Relaxed structures: AuZn

In AuZn, every Zn atom was replaced by Mg or Cs. Each began in the structure of AuZn, and the atoms and the lattice relaxed within its symmetry.

AuCs (Pm-3m), relaxed in MS2 (GPAW):
{"group": "Pm-3m", "cell": {"a": 4.27}, "sites": [["Au", "1a", 0, 0, 0], ["Cs", "1b", 0.5, 0.5, 0.5]]}
